Computed properties of NaRhSe2 (P-3m1)

NaRhSe2 was derived from LiRhSe2 (P-3m1) by replacing Li by Na.

Method
Structure relaxed by r2SCAN in the program VASP. Also run on that structure: the hybrid HSE06 (VASP).

Computing times, on virtual CPUs of a shared Intel Xeon server
Method | k-points | One run
r2SCAN (VASP) | 10×10×6 | not given
MS2 (GPAW) | 10×10×6 | 2.6 min on 2 CPUs
HSE06 (VASP) | 5×5×3 | not given
HSEsol (VASP) | 5×5×3 | not given
PBEsol+DMFT (w2dynamics) | 14×14×8 | not given
One run is the wall time to compute the 4-atom cell from scratch, at fixed geometry with those k-points, plus any analysis of its bands, orbitals and charges, which differs between methods. DMFT's k-points and times are for primitive cells, which can have fewer atoms, and one run covers its bands and all the iterations of its loop.

A mobility here is the drift mobility that phonons alone allow, with no impurities, defects or alloy disorder; a Hall mobility can be 0.6 to 2 times that. It is from the Boltzmann equation at the r2SCAN geometry, with bands fitted to a separate HSE06 run and spin–orbit coupling added. The phonons and couplings are PBEsol's, as the program for them takes no meta-GGA. The phonons are adjusted to match the speeds of sound and zone-centre vibrations of r2SCAN (VASP), and PBEsol's permittivity is lowered by a rule tuned to measured ones. In tests with r2SCAN the mobility was 0.7 to 1.2 times the highest measured one for the purest crystals (Si, Ge, GaAs and InP). Across 33 crystals this ratio was typically 1.3, as it was with PBEsol, and between 0.8 and 5 in four cases out of five. A change of under about 10% can be numerical.

Structure
The crystal is trigonal (P-3m1). Its primitive cell in extended XYZ format, in Å:
4
Lattice="3.7813 0 0 -1.8906 3.2747 0 0 0 6.5772" pbc="T T T"
Na 0 0 0
Se 0 2.183 2.028
Se 1.891 1.092 4.549
Rh 0 0 3.289

Properties
Property | Method and value
Band gap (eV) | r2SCAN gives 0.90, HSE06 gives 1.62
Formation energy (eV/atom) | r2SCAN gives −0.858
Volume per atom (Å³) | r2SCAN gives 20.36
Electron mobility at 300 K (mean over directions), in cm²/(V s) | r2SCAN gives 365

In r2SCAN the gap is indirect; the valence edge is mainly Rh d and Se p; the conduction edge is mainly Rh d. LDA+SOC in the program GPAW disagrees on the band gap, giving 0.42 eV. Dynamical mean-field theory (PBEsol+DMFT in w2dynamics; U = 4.5 eV and J = 0.67 eV on Rh d; a static U of 3 eV on Se p) describes the paramagnet at 600 K. Such results depend on U and J, and a gap is typically 0.6 eV off. The paramagnet is an insulator, whose states are 40% Rh d just below the gap and 46% just above. It has a gap of about 1.0 eV and no large unscreened d moment.

Stability
At 0 K, r2SCAN finds no imaginary vibration at the zone centre.